Relaxed structures: Ga3Te2Se

Sheets with different numbers of layers were taken from layered Ga3Te2Se, stacked as in the bulk. Each sheet stands free in vacuum, and its atoms and in-plane lattice relaxed.

A sheet of Ga3Te2Se (Cm), 1 layer, relaxed in PBE+D3(BJ) (GPAW):
12
Lattice="11.7097 -0.0114 0 -0.6786 3.9397 0 0 0 18.3144" pbc="T T F"
Te 4.788 2.853 6.454
Te 8.731 1.504 7.336
Se 1.742 0.3 7.486
Ga 4.15 0.715 7.914
Ga 6.83 3.205 8.126
Ga 0.86 2.176 8.948
Ga 10.237 1.763 9.552
Ga 4.218 0.726 10.355
Ga 6.779 3.196 10.58
Te 2.34 2.431 11.194
Te 9.328 3.635 11.234
Se 6.185 1.065 11.807

A sheet of Ga3Te2Se (Cm), 2 layers, relaxed in PBE+D3(BJ) (GPAW):
24
Lattice="11.7443 -0.009 0 -0.6798 3.9466 0 0 0 25.5286" pbc="T T F"
Te 4.807 2.86 6.408
Te 8.753 1.508 7.313
Se 1.755 0.302 7.455
Ga 4.17 0.718 7.865
Ga 6.844 3.211 8.091
Ga 0.866 2.181 8.912
Ga 10.271 1.769 9.526
Ga 4.273 0.736 10.304
Ga 6.782 3.2 10.545
Te 2.393 2.444 11.124
Te 9.323 3.638 11.194
Se 6.216 1.071 11.784
Te 0.861 0.148 13.754
Te 4.129 2.743 14.592
Se 8.858 1.526 14.707
Ga 11.262 1.94 15.18
Ga 2.917 0.502 15.39
Ga 7.972 3.405 16.172
Ga 5.643 3.004 16.803
Ga 11.331 1.952 17.616
Ga 2.863 0.493 17.839
Te 9.443 3.658 18.431
Te 5.421 0.934 18.487
Se 1.57 2.302 19.051
